Relaxed structures: SnTiO3

In SnTiO3, one Sn atom in 6 was replaced by Ag or Bi. All runs used one cell of 30 atoms, in which the atoms and the lattice relaxed.

SnTiO3 (Pm), relaxed in r2SCAN (VASP):
{"group": "Pm", "cell": {"a": 3.812, "b": 3.812, "c": 4.548, "beta": 90.01}, "sites": [["O", "1a", 0.4999, 0, 0.5272], ["O", "1b", 0.4999, 0.5, 0.0239], ["O", "1b", 0, 0.5, 0.5272], ["Sn", "1a", 0.0002, 0, 0.8293], ["Ti", "1b", 0.5, 0.5, 0.4021]]}

SnTiO3 (started in Pm), relaxed in PBEsol (VASP):
{"group": "P4mm", "cell": {"a": 3.795, "c": 4.486}, "sites": [["O", "1b", 0.5, 0.5, 0.0183], ["O", "2c", 0, 0.5, 0.5254], ["Sn", "1a", 0, 0, 0.8371], ["Ti", "1b", 0.5, 0.5, 0.4036]]}

Ag substituting for Sn in SnTiO3 (Pm), 1 in 6, relaxed in r2SCAN (VASP):
30
Lattice="3.7287 3.7624 -4.5463 3.7287 -3.7624 -4.5463 -7.5843 3.7624 -4.6498" pbc="T T T"
Ag -0.079 3.762 -13.198
Ti 1.775 1.887 -10.99
Ti -1.998 1.872 -10.927
Ti -1.998 5.653 -10.927
O 1.957 1.656 -9.275
O -2.191 1.823 -9.205
O -2.191 5.702 -9.205
Sn 0.01 0 -8.379
Sn -0.078 3.762 -8.442
Sn 3.992 0 -8.344
Sn -3.793 3.762 -8.322
O -1.911 3.762 -7.191
O 1.9 3.762 -7.183
O -0.033 1.995 -7.107
O -0.033 5.529 -7.107
O 3.694 1.808 -7.023
O -1.802 0 -6.805
O 1.676 0 -6.832
O 5.547 0 -6.825
O -3.857 2.064 -6.808
O -3.857 5.461 -6.808
Ti 1.823 -1.909 -6.47
Ti 1.823 1.909 -6.47
Ti -1.954 1.875 -6.443
O 1.712 -2.26 -4.741
O -1.771 2.106 -4.728
O 1.712 2.26 -4.741
Sn 0.02 0 -3.861
O -0.035 1.954 -2.477
O 1.684 0 -2.364

Ag substituting for Sn in SnTiO3 (Pm), 1 in 6, relaxed in PBEsol (VASP):
30
Lattice="3.7329 3.7511 -4.4745 3.7329 -3.7511 -4.4745 -7.5274 3.7511 -4.5228" pbc="T T T"
Ag -0.09 3.751 -12.939
Ti 1.829 1.88 -10.826
Ti -1.941 1.862 -10.701
Ti -1.941 5.641 -10.701
O 2.046 1.602 -9.108
O -2.112 1.738 -8.975
O -2.112 5.764 -8.975
Sn 0.037 0 -8.286
Sn -0.028 3.751 -8.33
Sn 3.849 0 -8.162
Sn -3.777 3.751 -8.182
O -1.85 3.751 -7.073
O 1.894 3.751 -7.05
O 0.011 1.963 -6.991
O 3.707 1.853 -6.872
O 1.792 0 -6.721
O -3.802 2.047 -6.653
O -3.802 5.455 -6.653
O -1.753 0 -6.633
O 5.513 0 -6.626
Ti -1.904 1.871 -6.352
Ti 1.843 -1.916 -6.326
Ti 1.843 1.916 -6.326
O 1.73 -2.222 -4.597
O -1.687 2.149 -4.633
O 1.73 2.222 -4.597
Sn 0.024 0 -3.835
O -3.722 1.788 -2.517
O 1.74 0 -2.385
O -0.026 1.898 -2.398

Bi substituting for Sn in SnTiO3 (Pm), 1 in 6, spin-polarized, relaxed in r2SCAN (VASP):
30
Lattice="3.8127 3.8168 -4.5501 3.8127 -3.8168 -4.5501 -7.6212 3.8168 -4.5465" pbc="T T T"
Bi -0.015 3.817 -12.87
Ti -1.932 1.87 -10.932
Ti 1.91 1.9 -10.889
Ti -1.932 5.763 -10.932
O -2.074 1.713 -9.203
O 1.909 1.963 -9.157
O -2.074 5.921 -9.203
Sn -0.019 0 -8.272
Sn 3.838 0 -8.326
Sn -3.797 3.817 -8.302
Sn 0.033 3.817 -8.294
O 1.917 3.817 -7.067
O 3.831 1.961 -7.026
O -1.885 0 -6.928
O 1.945 0 -6.898
O 5.674 0 -6.912
O -3.819 1.872 -6.909
O -0.001 1.934 -6.925
O -1.956 3.817 -6.908
O -3.819 5.761 -6.909
Ti 1.938 -1.919 -6.413
Ti 1.938 1.919 -6.413
Ti -1.903 1.917 -6.339
O 2.085 -2.111 -4.681
O 2.085 2.111 -4.681
O -1.904 1.854 -4.606
Sn -0.064 0 -3.848
O 1.955 0 -2.462
O 0.018 1.856 -2.475
O -3.814 1.883 -2.375

Bi substituting for Sn in SnTiO3 (Pm), 1 in 6, spin-polarized, relaxed in PBEsol (VASP) (doubtful):
30
Lattice="3.8072 3.8057 -4.4499 3.8072 -3.8057 -4.4499 -7.6122 3.8057 -4.448" pbc="T T T"
Bi -0.014 3.806 -12.597
Ti -1.929 1.87 -10.701
Ti 1.906 1.889 -10.664
Ti -1.929 5.741 -10.701
O -2.058 1.728 -8.962
O -2.058 5.883 -8.962
O 1.899 1.901 -8.923
Sn 3.826 0 -8.194
Sn -3.797 3.806 -8.174
Sn 0.023 3.806 -8.153
Sn -0.011 0 -8.138
O 3.825 1.943 -6.863
O 1.917 3.806 -6.896
O -0.002 1.926 -6.765
O -1.938 3.806 -6.777
O -1.903 0 -6.739
O 1.934 0 -6.739
O 5.689 0 -6.735
O -3.816 1.882 -6.746
O -3.816 5.729 -6.746
Ti 1.931 -1.912 -6.295
Ti 1.931 1.912 -6.295
Ti -1.902 1.917 -6.214
O 2.068 -2.085 -4.554
O 2.068 2.085 -4.554
O -1.909 1.904 -4.473
Sn -0.037 0 -3.791
O 1.929 0 -2.408
O 0.017 1.862 -2.413
O -3.809 1.88 -2.315
